Relaxed structures: MoNi5

In MoNi5, one Mo atom in 4 was replaced by Nb, W or Pb. All runs used one cell of 24 atoms, in which the atoms and the lattice relaxed.

MoNi5 (F-43m), relaxed in HSE06:
{"group": "F-43m", "cell": {"a": 6.454}, "sites": [["Mo", "4a", 0, 0, 0], ["Ni", "4c", 0.25, 0.25, 0.25], ["Ni", "16e", 0.1251, 0.1251, 0.6251]]}

Nb substituting for Mo in MoNi5 (F-43m), 1 in 4, relaxed in r2SCAN:
{"group": "P-43m", "cell": {"a": 6.484}, "sites": [["Mo", "3c", 0, 0.5, 0.5], ["Nb", "1a", 0, 0, 0], ["Ni", "4e", 0.2526, 0.2526, 0.2526], ["Ni", "4e", 0.3754, 0.3754, 0.6246], ["Ni", "12i", 0.1255, 0.1255, 0.6235]]}

Nb substituting for Mo in MoNi5 (F-43m), 1 in 4, relaxed in PBEsol:
{"group": "P-43m", "cell": {"a": 6.467}, "sites": [["Mo", "3c", 0, 0.5, 0.5], ["Nb", "1a", 0, 0, 0], ["Ni", "4e", 0.2526, 0.2526, 0.2526], ["Ni", "4e", 0.3754, 0.3754, 0.6246], ["Ni", "12i", 0.1255, 0.1255, 0.6235]]}

Nb substituting for Mo in MoNi5 (F-43m), 1 in 4, relaxed in HSE06:
{"group": "P-43m", "cell": {"a": 6.468}, "sites": [["Mo", "3c", 0, 0.5, 0.5], ["Nb", "1a", 0, 0, 0], ["Ni", "4e", 0.2526, 0.2526, 0.2526], ["Ni", "4e", 0.3752, 0.3752, 0.6248], ["Ni", "12i", 0.1256, 0.1256, 0.6239]]}

W substituting for Mo in MoNi5 (F-43m), 1 in 4, relaxed in r2SCAN:
{"group": "P-43m", "cell": {"a": 6.468}, "sites": [["Mo", "3c", 0, 0.5, 0.5], ["Ni", "4e", 0.2492, 0.2492, 0.2492], ["Ni", "4e", 0.3751, 0.3751, 0.6249], ["Ni", "12i", 0.1244, 0.1244, 0.6257], ["W", "1a", 0, 0, 0]]}

W substituting for Mo in MoNi5 (F-43m), 1 in 4, relaxed in PBEsol:
{"group": "P-43m", "cell": {"a": 6.452}, "sites": [["Mo", "3c", 0, 0.5, 0.5], ["Ni", "4e", 0.2494, 0.2494, 0.2494], ["Ni", "4e", 0.3751, 0.3751, 0.6249], ["Ni", "12i", 0.1245, 0.1245, 0.6256], ["W", "1a", 0, 0, 0]]}

W substituting for Mo in MoNi5 (F-43m), 1 in 4, relaxed in HSE06:
{"group": "P-43m", "cell": {"a": 6.452}, "sites": [["Mo", "3c", 0, 0.5, 0.5], ["Ni", "4e", 0.2494, 0.2494, 0.2494], ["Ni", "4e", 0.3749, 0.3749, 0.6251], ["Ni", "12i", 0.1247, 0.1247, 0.6258], ["W", "1a", 0, 0, 0]]}

Pb substituting for Mo in MoNi5 (F-43m), 1 in 4, relaxed in r2SCAN:
{"group": "P-43m", "cell": {"a": 6.535}, "sites": [["Mo", "3c", 0, 0.5, 0.5], ["Ni", "4e", 0.2631, 0.2631, 0.2631], ["Ni", "4e", 0.3761, 0.3761, 0.6239], ["Ni", "12i", 0.1277, 0.1277, 0.6193], ["Pb", "1a", 0, 0, 0]]}

Pb substituting for Mo in MoNi5 (F-43m), 1 in 4, relaxed in PBEsol:
{"group": "P-43m", "cell": {"a": 6.517}, "sites": [["Mo", "3c", 0, 0.5, 0.5], ["Ni", "4e", 0.2628, 0.2628, 0.2628], ["Ni", "4e", 0.3762, 0.3762, 0.6238], ["Ni", "12i", 0.1278, 0.1278, 0.6191], ["Pb", "1a", 0, 0, 0]]}

Pb substituting for Mo in MoNi5 (F-43m), 1 in 4, relaxed in HSE06:
{"group": "P-43m", "cell": {"a": 6.522}, "sites": [["Mo", "3c", 0, 0.5, 0.5], ["Ni", "4e", 0.2628, 0.2628, 0.2628], ["Ni", "4e", 0.3757, 0.3757, 0.6243], ["Ni", "12i", 0.1271, 0.1271, 0.6205], ["Pb", "1a", 0, 0, 0]]}
